Relaxed structures: CoFe2

Biaxial strain was applied to CoFe2 in the (001) plane. Positive strain is tensile. Indices refer to the conventional cell of the ordered crystal (Fmmm). On the cubic axes of the simpler crystal in which Co and Fe aren't told apart, (001) is of the type {110}. The atoms and the rest of the lattice relaxed, so that the only stress is the imposed one.

CoFe2 (Fmmm), -1% biaxial strain in the (001) plane, spin-polarized, relaxed in PBE (Quantum ESPRESSO):
{"group": "Fmmm", "cell": {"a": 2.811, "b": 4.0, "c": 12.148}, "sites": [["Co", "4a", 0, 0, 0], ["Fe", "8i", 0, 0, 0.3342]]}

CoFe2 (Fmmm), -2% biaxial strain in the (001) plane, spin-polarized, relaxed in PBE (Quantum ESPRESSO):
{"group": "Fmmm", "cell": {"a": 2.783, "b": 3.96, "c": 12.23}, "sites": [["Co", "4a", 0, 0, 0], ["Fe", "8i", 0, 0, 0.3342]]}

CoFe2 (Fmmm), -3% biaxial strain in the (001) plane, spin-polarized, relaxed in PBE (Quantum ESPRESSO):
{"group": "Fmmm", "cell": {"a": 2.754, "b": 3.919, "c": 12.313}, "sites": [["Co", "4a", 0, 0, 0], ["Fe", "8i", 0, 0, 0.3342]]}

CoFe2 (Fmmm), -3% biaxial strain in the (001) plane, other dimensions held, spin-polarized, relaxed in PBE (Quantum ESPRESSO):
{"group": "Fmmm", "cell": {"a": 2.754, "b": 3.919, "c": 12.066}, "sites": [["Co", "4a", 0, 0, 0], ["Fe", "8i", 0, 0, 0.3341]]}
